Computed properties of NaLi2IrH6 (P-3m1)

The starting structure is a calculated one from the Alexandria database (agm004965068).

How was it computed?
We optimised the atoms and lattice with plane-wave HSE06 in VASP, keeping the symmetry. We then ran RPA@r2SCAN (VASP) on the result. For comparison we relaxed it with r2SCAN (VASP).

Computing times, on virtual CPUs of a shared Intel Xeon server
Method | k-points | One run
HSE06 (VASP) | 6×6×4 | not given
r2SCAN (VASP) | 6×6×4 | not given
rSCAN (Quantum ESPRESSO) | 6×6×4 | 2.6 min on 2 CPUs
DSH (VASP) | 3×3×2 | not given
RPA@r2SCAN (VASP) | n/a | not given
One run is the wall time to compute the 10-atom cell from scratch, at fixed geometry with those k-points, plus any analysis of its bands, orbitals and charges, which differs between methods. One run of DSH (VASP) leaves out the run for its permittivity. Semilocal runs correct the energies, forces and stresses of HSE06 (VASP) for a coarse k-mesh, and a single run's time leaves them out. The RPA's time for a cell covers about twenty starts of its program, on the primitive cell and several k-meshes, which count as one run.

A machine-learned potential finds that this structure, once disturbed, distorts and gains at least 25 meV per atom. Spin-orbit coupling is left out of the properties listed below, though the crystal holds Ir. The RPA's numerical error is about 5 meV per atom in a crystal with a clear gap and 15 in one without, or at times three times that, so it doesn't resolve smaller differences.

Where are the atoms?
The crystal is trigonal (P-3m1). Its primitive cell in extended XYZ format, in Å:
10
Lattice="4.8143 0 0 -2.4072 4.1693 0 0 0 5.8012" pbc="T T T"
H -1.248 3.5 3.894
H 3.655 0.669 1.907
H 0 1.339 3.894
H 2.407 2.831 1.907
H 1.248 3.5 3.894
H 1.159 0.669 1.907
Li 0 2.78 2.6
Li 2.407 1.39 3.201
Na 0 0 0
Ir 0 0 2.901

What does the calculation predict?
Property | HSE06 | r2SCAN | RPA@r2SCAN
Band gap (eV) | 4.49 | 3.70 | n/a
Formation energy (eV/atom) | −0.497 | −0.490 | −0.409
Volume per atom (Å³) | 11.64 | 11.58 | n/a
Harmonic-mean electron mass (m_e) | n/a | 0.573 | n/a

In HSE06 the gap is indirect; the valence edge is mainly H s and Ir p; the conduction edge is mainly Ir d. The hybrid DSH in the program VASP disagrees on the band gap, giving 5.94 eV.

What is known of its stability?
At 0 K, PBEsol in the program Quantum ESPRESSO finds it unstable, with imaginary vibration at the zone centre (down to 320i cm⁻¹).